Relaxed structures: In4GaAlSb6

In In4GaAlSb6, one In atom in 12 (site 2 of 4) was replaced by Si or Cd. All runs used one cell of 36 atoms, in which the atoms and the lattice relaxed.

In4GaAlSb6 (C2), relaxed in HISS:
{"group": "C2", "cell": {"a": 8.04, "b": 24.16, "c": 3.181, "beta": 90.26}, "sites": [["Al", "2b", 0, 0.3311, 0.5], ["Ga", "2b", 0, 0.6686, 0.5], ["In", "2a", 0, 0.1665, 0], ["In", "2a", 0, 0.4996, 0], ["In", "2a", 0, 0.8329, 0], ["In", "2b", 0, 0.0003, 0.5], ["Sb", "4c", 0.2371, 0.4113, 0.7336], ["Sb", "4c", 0.2404, 0.5869, 0.2594], ["Sb", "4c", 0.2439, 0.2522, 0.2733]]}

In4GaAlSb6 (C2), relaxed in HSE06:
{"group": "C2", "cell": {"a": 8.095, "b": 24.3, "c": 3.179, "beta": 90.29}, "sites": [["Al", "2b", 0, 0.3311, 0.5], ["Ga", "2b", 0, 0.669, 0.5], ["In", "2a", 0, 0.1662, 0], ["In", "2a", 0, 0.4995, 0], ["In", "2a", 0, 0.8329, 0], ["In", "2b", 0, 0.0003, 0.5], ["Sb", "4c", 0.2368, 0.4112, 0.7312], ["Sb", "4c", 0.2399, 0.587, 0.2599], ["Sb", "4c", 0.2433, 0.2522, 0.2739]]}

Si substituting for In (site 2 of 4) in In4GaAlSb6 (C2), 1 in 12, relaxed in r2SCAN:
36
Lattice="-8.1089 0 -3.1912 0.0131 0 9.54 -4.0479 12.1168 3.1744" pbc="T T T"
Sb -5.913 2.052 -0.764
Si -4.052 0.017 -0.006
In -8.118 4.009 -0.045
Sb -2.192 2.052 0.753
Sb -10.047 9.955 0.79
Sb -6.072 6.051 0.866
Al -4.061 4.098 1.519
Ga -8.099 8.039 1.748
Sb -5.99 2.172 2.347
Sb -2.078 6.002 2.29
Sb -6.198 10.145 2.433
In -4.045 0.002 2.952
In -4.087 8.087 3.124
In -8.1 4.097 3.169
Sb -10.002 10.145 3.905
Sb -2.155 2.093 3.993
Sb -5.989 5.982 4.073
Ga -8.102 8.039 4.589
Al -4.046 4.041 4.764
In -4.046 12.087 4.764
Sb -5.937 2.093 5.536
Sb -2.103 5.982 5.456
Sb -6.154 9.955 5.547
In -8.082 4.009 6.382
In -4.004 8.087 6.404
In -4.046 0.002 6.577
Sb -10.004 10.049 7.143
Sb -2.101 2.172 7.182
Sb -6.013 6.002 7.239
Ga -8.094 8.023 7.939
In -12.12 12.115 7.911
Al -4.031 4.098 8.01
In -4.067 12.115 7.966
Sb -2.019 6.051 8.663
Sb -6.184 10.049 8.735
In -4.039 8.132 9.534

Si substituting for In (site 2 of 4) in In4GaAlSb6 (C2), 1 in 12, relaxed in PBEsol:
36
Lattice="-8.0567 0 -3.1379 0.0112 0 9.3852 -4.0228 12.0256 3.1236" pbc="T T T"
Sb -5.858 2.017 -0.772
Si -4.027 0.016 -0.005
In -8.05 3.974 -0.044
Sb -2.195 2.017 0.762
Sb -6.013 5.982 0.844
Sb -9.989 9.909 0.776
Al -4.026 4.058 1.549
Ga -8.035 7.962 1.581
Sb -5.959 2.13 2.309
Sb -2.059 5.974 2.268
Sb -6.206 10.058 2.379
In -4.019 0.009 2.983
In -8.049 4.055 3.119
In -4.072 8.05 3.082
Sb -2.128 2.097 3.942
Sb -9.893 10.058 3.858
Sb -5.984 5.977 3.995
Al -4.021 4.054 4.688
Ga -8.063 7.962 4.657
In -4.021 12.015 4.688
Sb -5.914 2.097 5.434
Sb -2.058 5.977 5.381
Sb -6.11 9.909 5.462
In -8.048 3.974 6.282
In -3.97 8.05 6.293
In -4.023 0.009 6.393
Sb -9.943 9.955 7.034
Sb -2.083 2.13 7.066
Sb -5.982 5.974 7.107
Al -4.016 4.058 7.826
Ga -8.044 7.937 7.811
In -12.055 12.01 7.797
In -4.032 12.01 7.826
Sb -2.029 5.982 8.531
Sb -6.144 9.955 8.589
In -4.015 8.059 9.38

Si substituting for In (site 2 of 4) in In4GaAlSb6 (C2), 1 in 12, relaxed in HSE06:
36
Lattice="-8.0852 0 -3.1787 0.014 0 9.5001 -4.0356 12.0744 3.1607" pbc="T T T"
Sb -5.877 2.047 -0.765
Si -4.04 0.022 -0.006
In -8.09 3.991 -0.048
Sb -2.204 2.047 0.753
Sb -6.025 5.996 0.844
Sb -10.026 9.944 0.777
Al -4.041 4.074 1.563
Ga -8.062 8.003 1.639
Sb -5.975 2.157 2.339
Sb -2.081 5.98 2.299
Sb -6.206 10.106 2.428
In -4.034 0.008 2.972
In -4.082 8.072 3.115
In -8.076 4.08 3.155
Sb -9.946 10.106 3.882
Sb -2.147 2.1 3.984
Sb -5.979 5.971 4.04
Al -4.033 4.049 4.744
Ga -8.09 8.003 4.67
In -4.033 12.067 4.744
Sb -2.088 5.971 5.448
Sb -5.919 2.1 5.504
Sb -6.125 9.944 5.532
In -8.061 3.991 6.357
In -3.985 8.072 6.373
In -4.033 0.008 6.516
Sb -2.092 2.157 7.149
Sb -9.976 10.009 7.109
Sb -5.986 5.98 7.189
Al -4.026 4.074 7.925
Ga -8.069 7.981 7.905
In -12.092 12.062 7.882
In -4.046 12.062 7.927
Sb -2.042 5.996 8.644
Sb -6.162 10.009 8.701
In -4.026 8.102 9.494

Cd substituting for In (site 2 of 4) in In4GaAlSb6 (C2), 1 in 12, relaxed in r2SCAN:
36
Lattice="-8.108 0 -3.2104 0.0182 0 9.5832 -4.0449 12.1503 3.1864" pbc="T T T"
Sb -5.959 2.116 -0.866
Cd -4.051 0.007 -0.008
In -8.081 4.042 -0.032
Sb -10.022 10.011 0.833
Sb -2.143 2.116 0.85
Sb -6.065 6.062 0.874
Al -4.048 4.121 1.525
Ga -8.103 8.053 1.743
Sb -5.959 2.156 2.312
Sb -2.066 6.032 2.318
Sb -6.148 10.084 2.346
In -4.04 0.004 3.167
In -8.096 4.056 3.178
In -4.059 8.125 3.176
Sb -2.114 2.144 4.042
Sb -10.044 10.084 4.011
Sb -6.005 6.011 4.065
Ga -8.088 8.053 4.614
In -8.08 -0.001 4.766
In -0.004 -0.001 4.801
Al -4.042 4.079 4.784
In -4.042 12.123 4.784
Sb -5.969 2.144 5.526
Sb -2.079 6.011 5.503
Sb -6.17 10.011 5.524
In -4.043 0.004 6.4
In -8.11 4.042 6.389
In -4.025 8.125 6.391
Sb -6.018 6.032 7.25
Sb -10.03 10.034 7.203
Sb -2.125 2.156 7.255
Al -4.035 4.121 8.042
Ga -8.087 8.048 7.97
Sb -2.018 6.062 8.693
Sb -6.144 10.034 8.737
In -4.033 8.103 9.575

Cd substituting for In (site 2 of 4) in In4GaAlSb6 (C2), 1 in 12, relaxed in PBEsol:
36
Lattice="-8.0505 0 -3.1628 0.0212 0 9.4332 -4.0146 12.0531 3.1352" pbc="T T T"
Sb -5.902 2.089 -0.854
Cd -4.022 0.006 -0.009
In -8.025 3.999 -0.035
Sb -2.141 2.089 0.836
Sb -6 5.992 0.845
Sb -9.968 9.948 0.808
Al -4.012 4.08 1.555
Ga -8.033 7.97 1.562
Sb -5.93 2.126 2.281
Sb -2.043 5.997 2.287
Sb -6.145 9.984 2.308
In -4.01 0.008 3.108
In -8.036 4.03 3.126
In -4.038 8.068 3.122
Sb -9.928 9.984 3.944
Sb -2.101 2.126 3.985
Sb -5.988 5.999 3.995
Al -4.011 4.081 4.707
Ga -8.04 7.97 4.69
In -4.011 12.048 4.707
Sb -5.921 2.126 5.429
Sb -2.034 5.999 5.42
Sb -6.105 9.948 5.444
In -4.012 0.008 6.307
In -8.048 3.999 6.287
In -3.984 8.068 6.293
Sb -2.093 2.126 7.133
Sb -5.979 5.997 7.128
Sb -9.949 9.957 7.093
Ga -8.026 7.969 7.843
In -4.004 12.041 7.85
Al -4.01 4.08 7.86
Sb -2.022 5.992 8.57
Sb -6.103 9.957 8.593
In -4.001 8.05 9.424
In -3.997 12.041 10.998

Cd substituting for In (site 2 of 4) in In4GaAlSb6 (C2), 1 in 12, relaxed in HISS:
36
Lattice="-8.0367 0 -3.1972 0.0192 0 9.5408 -4.0088 12.0531 3.1718" pbc="T T T"
Sb -5.899 2.112 -0.857
Cd -4.015 0.004 -0.008
In -8.008 4.006 -0.032
Sb -2.132 2.112 0.84
Sb -9.941 9.942 0.823
Sb -5.993 5.993 0.855
Al -4.008 4.085 1.564
Ga -8.022 7.986 1.676
Sb -5.91 2.135 2.31
Sb -2.045 5.985 2.326
Sb -6.096 9.99 2.341
In -4.005 0.005 3.158
In -8.024 4.023 3.163
In -4.022 8.062 3.165
Sb -2.099 2.135 4.016
Sb -5.958 5.969 4.031
Sb -9.952 9.99 3.986
Ga -8.026 7.986 4.651
Al -4.006 4.06 4.762
In -4.006 12.042 4.762
Sb -5.912 2.135 5.508
Sb -2.054 5.969 5.493
Sb -6.107 9.942 5.504
In -4.006 0.005 6.366
In -8.04 4.006 6.359
In -3.99 8.062 6.359
Sb -2.101 2.135 7.214
Sb -5.966 5.985 7.198
Sb -9.943 9.95 7.164
Ga -8.014 7.982 7.934
In -12.017 12.05 7.921
In -4.012 12.05 7.946
Al -4.003 4.085 7.96
Sb -2.019 5.993 8.669
Sb -6.086 9.95 8.704
In -3.996 8.036 9.532

Cd substituting for In (site 2 of 4) in In4GaAlSb6 (C2), 1 in 12, relaxed in HSE06:
36
Lattice="-8.0854 0 -3.2036 0.0253 0 9.5448 -4.0301 12.1095 3.1706" pbc="T T T"
Sb -5.932 2.12 -0.867
Cd -4.039 0.013 -0.011
In -8.056 4.028 -0.037
Sb -2.145 2.12 0.845
Sb -10.001 9.99 0.81
Sb -6.019 6.015 0.853
Al -4.028 4.102 1.56
Ga -8.073 8.012 1.643
Sb -5.941 2.147 2.303
Sb -2.063 6.012 2.318
Sb -6.148 10.032 2.339
In -4.025 0.011 3.154
In -8.069 4.043 3.16
In -4.05 8.105 3.162
Sb -2.108 2.145 4.025
Sb -5.989 5.998 4.034
Sb -9.989 10.032 3.98
Ga -8.064 8.012 4.676
Al -4.026 4.077 4.761
In -4.026 12.1 4.761
Sb -5.944 2.145 5.498
Sb -2.063 5.998 5.488
Sb -6.137 9.99 5.509
In -4.027 0.011 6.369
In -8.081 4.028 6.357
In -4.002 8.105 6.361
Sb -2.11 2.147 7.219
Sb -5.989 6.012 7.205
Sb -9.993 10.002 7.161
Ga -8.056 8.017 7.932
In -4.021 12.101 7.945
Al -4.024 4.102 7.963
Sb -2.033 6.015 8.67
Sb -6.119 10.002 8.703
In -4.013 8.082 9.534
In -4.006 12.101 11.123
